Relaxed structures: HfCo3Al2

In HfCo3Al2, one Co atom in 18 (next to 4 Al and 4 Hf) was replaced by Zn, Ga or Ir. All runs used one cell of 36 atoms, in which the atoms and the lattice relaxed.

HfCo3Al2 (P-3m1), spin-polarized, relaxed in PBEsol:
{"group": "P-3m1", "cell": {"a": 4.144, "c": 10.178}, "sites": [["Al", "1a", 0, 0, 0], ["Al", "1b", 0, 0, 0.5], ["Al", "2d", "1/3", "2/3", 0.3403], ["Co", "2c", 0, 0, 0.2598], ["Co", "2d", "1/3", "2/3", 0.0846], ["Co", "2d", "1/3", "2/3", 0.5782], ["Hf", "2d", "1/3", "2/3", 0.8291]]}

Zn substituting for Co (next to 4 Al and 4 Hf) in HfCo3Al2 (P-3m1), 1 in 18, spin-polarized, relaxed in PBEsol:
{"group": "P31m", "cell": {"a": 7.196, "c": 10.236}, "sites": [["Al", "1a", 0, 0, 0.3417], ["Al", "2b", "1/3", "2/3", 0.3419], ["Al", "3c", 0, 0.3345, 0.6598], ["Al", "3c", 0, 0.6619, 0.9978], ["Al", "3c", 0, 0.6659, 0.5005], ["Co", "1a", 0, 0, 0.5779], ["Co", "2b", "1/3", "2/3", 0.0841], ["Co", "2b", "1/3", "2/3", 0.5783], ["Co", "3c", 0, 0.3317, 0.423], ["Co", "3c", 0, 0.3326, 0.9151], ["Co", "3c", 0, 0.6665, 0.2626], ["Co", "3c", 0, 0.6668, 0.7384], ["Hf", "1a", 0, 0, 0.8234], ["Hf", "2b", "1/3", "2/3", 0.8283], ["Hf", "3c", 0, 0.3393, 0.1735], ["Zn", "1a", 0, 0, 0.0799]]}

Zn substituting for Co (next to 4 Al and 4 Hf) in HfCo3Al2 (P-3m1), 1 in 18, spin-polarized, relaxed in r2SCAN (doubtful):
{"group": "P31m", "cell": {"a": 7.235, "c": 10.301}, "sites": [["Al", "1a", 0, 0, 0.3421], ["Al", "2b", "1/3", "2/3", 0.3418], ["Al", "3c", 0, 0.3347, 0.6595], ["Al", "3c", 0, 0.661, 0.9976], ["Al", "3c", 0, 0.6653, 0.5005], ["Co", "1a", 0, 0, 0.5776], ["Co", "2b", "1/3", "2/3", 0.0854], ["Co", "2b", "1/3", "2/3", 0.5773], ["Co", "3c", 0, 0.3318, 0.4228], ["Co", "3c", 0, 0.3322, 0.915], ["Co", "3c", 0, 0.6664, 0.265], ["Co", "3c", 0, 0.6668, 0.7367], ["Hf", "1a", 0, 0, 0.8241], ["Hf", "2b", "1/3", "2/3", 0.8282], ["Hf", "3c", 0, 0.3386, 0.1735], ["Zn", "1a", 0, 0, 0.0787]]}

Ga substituting for Co (next to 4 Al and 4 Hf) in HfCo3Al2 (P-3m1), 1 in 18, spin-polarized, relaxed in PBEsol:
{"group": "P31m", "cell": {"a": 7.201, "c": 10.254}, "sites": [["Al", "1a", 0, 0, 0.6563], ["Al", "2b", "1/3", "2/3", 0.6576], ["Al", "3c", 0, 0.3343, 0.4995], ["Al", "3c", 0, 0.3412, 0.0032], ["Al", "3c", 0, 0.6653, 0.3405], ["Co", "1a", 0, 0, 0.4217], ["Co", "2b", "1/3", "2/3", 0.4214], ["Co", "2b", "1/3", "2/3", 0.9165], ["Co", "3c", 0, 0.3322, 0.7377], ["Co", "3c", 0, 0.3335, 0.2616], ["Co", "3c", 0, 0.6682, 0.577], ["Co", "3c", 0, 0.6695, 0.0843], ["Ga", "1a", 0, 0, 0.9197], ["Hf", "1a", 0, 0, 0.1783], ["Hf", "2b", "1/3", "2/3", 0.1721], ["Hf", "3c", 0, 0.6589, 0.8257]]}

Ga substituting for Co (next to 4 Al and 4 Hf) in HfCo3Al2 (P-3m1), 1 in 18, spin-polarized, relaxed in r2SCAN (doubtful):
{"group": "P31m", "cell": {"a": 7.255, "c": 10.312}, "sites": [["Al", "1a", 0, 0, 0.3456], ["Al", "2b", "1/3", "2/3", 0.3435], ["Al", "3c", 0, 0.3351, 0.6586], ["Al", "3c", 0, 0.6578, 0.9964], ["Al", "3c", 0, 0.6654, 0.5008], ["Co", "1a", 0, 0, 0.5788], ["Co", "2b", "1/3", "2/3", 0.0841], ["Co", "2b", "1/3", "2/3", 0.5794], ["Co", "3c", 0, 0.3293, 0.9159], ["Co", "3c", 0, 0.3313, 0.422], ["Co", "3c", 0, 0.6662, 0.7392], ["Co", "3c", 0, 0.6688, 0.2614], ["Ga", "1a", 0, 0, 0.0799], ["Hf", "1a", 0, 0, 0.8201], ["Hf", "2b", "1/3", "2/3", 0.8279], ["Hf", "3c", 0, 0.3425, 0.1743]]}

Ir substituting for Co (next to 4 Al and 4 Hf) in HfCo3Al2 (P-3m1), 1 in 18, spin-polarized, relaxed in PBEsol:
{"group": "P31m", "cell": {"a": 7.206, "c": 10.224}, "sites": [["Al", "1a", 0, 0, 0.6569], ["Al", "2b", "1/3", "2/3", 0.6579], ["Al", "3c", 0, 0.3333, 0.4997], ["Al", "3c", 0, 0.3367, 0.0025], ["Al", "3c", 0, 0.666, 0.3405], ["Co", "1a", 0, 0, 0.423], ["Co", "2b", "1/3", "2/3", 0.4213], ["Co", "2b", "1/3", "2/3", 0.9169], ["Co", "3c", 0, 0.3287, 0.7392], ["Co", "3c", 0, 0.3342, 0.2602], ["Co", "3c", 0, 0.6651, 0.5776], ["Co", "3c", 0, 0.6674, 0.0848], ["Hf", "1a", 0, 0, 0.1768], ["Hf", "2b", "1/3", "2/3", 0.1716], ["Hf", "3c", 0, 0.6569, 0.8267], ["Ir", "1a", 0, 0, 0.9147]]}
